Relaxed structures: KZrSe2F

Films of KZrSe2F with (010) faces were cut to different thicknesses. Each has the bulk's composition, and bare surfaces. Indices refer to the conventional cell of the ordered crystal (P21/m). The in-plane lattice was held at the bulk's, and all atoms relaxed.

KZrSe2F (P21/m), relaxed in PBEsol:
{"group": "P2_1/m", "cell": {"a": 7.655, "b": 3.828, "c": 8.873, "beta": 107.73}, "sites": [["F", "2e", 0.054, 0.75, 0.7458], ["K", "2e", 0.1844, 0.75, 0.2993], ["Se", "2e", 0.3038, 0.25, 0.0313], ["Se", "2e", 0.3593, 0.25, 0.6262], ["Zr", "2e", 0.328, 0.75, 0.8184]]}

KZrSe2F (P21/m), relaxed in HSE06:
{"group": "P2_1/m", "cell": {"a": 7.751, "b": 3.868, "c": 9.091, "beta": 108.21}, "sites": [["F", "2e", 0.0525, 0.75, 0.7554], ["K", "2e", 0.1903, 0.75, 0.3025], ["Se", "2e", 0.3089, 0.25, 0.0326], ["Se", "2e", 0.3482, 0.25, 0.6325], ["Zr", "2e", 0.3229, 0.75, 0.8221]]}

The (010) surface of KZrSe2F (P21/m), 3.8 Å film, relaxed in r2SCAN:
10
Lattice="9.0233 -0.0168 0 -2.3838 7.2695 0 0 0 14.9139" pbc="T T F"
Se 6.829 3.854 5.867
Se 1.857 5.103 5.939
K 2.317 1.939 6.877
Zr -0.277 5.081 7.104
F 7.48 0.36 7.339
F -0.84 6.893 7.575
Zr 6.917 2.172 7.809
K 4.323 5.314 8.037
Se 4.783 2.15 8.974
Se -0.189 3.399 9.046

The (010) surface of KZrSe2F (P21/m), 3.8 Å film, relaxed in PBEsol:
10
Lattice="8.8727 -0.0006 0 -2.331 7.2917 0 0 0 14.9139" pbc="T T F"
Se 1.853 4.96 5.823
Se 6.688 3.776 5.873
K 2.283 1.962 7.012
Zr -0.263 5.051 7.001
F -0.78 6.888 7.397
F 7.322 0.403 7.517
Zr 6.805 2.24 7.913
K 4.259 5.329 7.902
Se -0.147 3.515 9.041
Se 4.688 2.331 9.091

The (010) surface of KZrSe2F (P21/m), 5.7 Å film, relaxed in r2SCAN:
15
Lattice="9.0233 -0.0168 0 -2.3838 7.2695 0 0 0 16.8277" pbc="T T F"
F 6.466 1.669 5.053
K 2.279 0.899 6.297
Se 1.769 4.264 6.432
Se 6.998 5.063 6.495
Zr 6.731 2.651 6.672
Se -0.477 1.905 8.414
Se 4.875 2.129 8.414
Zr 0.328 4.717 8.414
K 4.155 5.462 8.414
F 0.225 6.741 8.414
Zr 6.731 2.651 10.156
Se 6.998 5.063 10.333
Se 1.769 4.264 10.395
K 2.279 0.899 10.53
F 6.466 1.669 11.774

The (010) surface of KZrSe2F (P21/m), 5.7 Å film, relaxed in PBEsol:
15
Lattice="8.8727 -0.0006 0 -2.331 7.2917 0 0 0 16.8277" pbc="T T F"
F 6.371 1.781 5.057
K 2.237 0.881 6.325
Se 1.641 4.12 6.419
Se 6.885 5.155 6.584
Zr 6.687 2.726 6.684
Se -0.434 1.895 8.414
Se 4.831 2.21 8.414
Zr 0.275 4.737 8.414
K 4.014 5.409 8.414
F 0.392 6.754 8.414
Zr 6.687 2.726 10.143
Se 6.885 5.155 10.244
Se 1.641 4.12 10.408
K 2.237 0.881 10.502
F 6.371 1.781 11.771

The (010) surface of KZrSe2F (P21/m), 5.7 Å film, relaxed in HSE06:
15
Lattice="9.0901 -0.0213 0 -2.405 7.3694 0 0 0 16.8277" pbc="T T F"
F 6.55 1.733 5.062
K 2.283 0.926 6.316
Se 1.729 4.271 6.435
Se 7.052 5.12 6.512
Zr 6.801 2.713 6.675
Se -0.491 1.971 8.414
Se 4.951 2.18 8.414
Zr 0.312 4.774 8.414
K 4.139 5.45 8.414
F 0.251 6.796 8.414
Zr 6.801 2.713 10.153
Se 7.052 5.12 10.316
Se 1.729 4.271 10.393
K 2.283 0.926 10.512
F 6.55 1.733 11.766

The (010) surface of KZrSe2F (P21/m), 7.7 Å film, relaxed in r2SCAN:
20
Lattice="9.0233 -0.0168 0 -2.3838 7.2695 0 0 0 18.7416" pbc="T T F"
F 6.297 1.748 5.292
K 2.307 1.364 6.359
Se 1.972 4.828 6.415
Se 7.08 5.253 6.461
Zr 6.622 2.826 6.845
Zr 0.241 4.985 8.116
Se -0.432 2.213 8.287
K 4.388 6.018 8.284
F 0.071 6.964 8.36
Se 4.725 2.546 8.488
Se 1.915 4.707 10.254
F 6.568 0.289 10.381
K 2.251 1.235 10.457
Se 7.072 5.04 10.455
Zr 6.399 2.268 10.625
Zr 0.018 4.426 11.897
Se -0.44 2 12.28
Se 4.668 2.425 12.327
K 4.333 5.889 12.383
F 0.342 5.505 13.45

The (010) surface of KZrSe2F (P21/m), 7.7 Å film, relaxed in PBEsol:
20
Lattice="8.8727 -0.0006 0 -2.331 7.2917 0 0 0 18.7416" pbc="T T F"
F 6.137 1.802 5.355
K 2.229 1.379 6.433
Se 1.959 4.724 6.465
Se 6.969 5.308 6.505
Zr 6.475 2.896 6.89
Zr 0.239 4.985 8.165
K 4.293 6.087 8.25
Se -0.462 2.229 8.345
F 0.158 6.969 8.385
Se 4.583 2.683 8.523
Se 1.959 4.608 10.218
F 6.384 0.322 10.356
Se 7.004 5.062 10.397
K 2.249 1.204 10.492
Zr 6.303 2.307 10.576
Zr 0.066 4.395 11.851
Se -0.427 1.983 12.236
Se 4.583 2.567 12.277
K 4.313 5.912 12.308
F 0.405 5.489 13.386

The (010) surface of KZrSe2F (P21/m), 7.7 Å film, relaxed in HSE06:
20
Lattice="9.0901 -0.0213 0 -2.405 7.3694 0 0 0 18.7416" pbc="T T F"
F 6.429 1.839 5.279
K 2.274 1.426 6.414
Se 1.926 4.864 6.451
Se 7.126 5.332 6.491
Zr 6.694 2.902 6.843
Zr 0.209 5.072 8.153
Se -0.455 2.295 8.31
K 4.373 6.057 8.253
F 0.068 7.046 8.394
Se 4.79 2.594 8.463
F 6.617 0.302 10.347
Se 1.895 4.754 10.279
Se 7.14 5.053 10.432
K 2.312 1.291 10.489
Zr 6.476 2.276 10.589
Zr -0.009 4.446 11.898
Se -0.441 2.016 12.251
Se 4.759 2.485 12.29
K 4.412 5.922 12.327
F 0.256 5.51 13.463
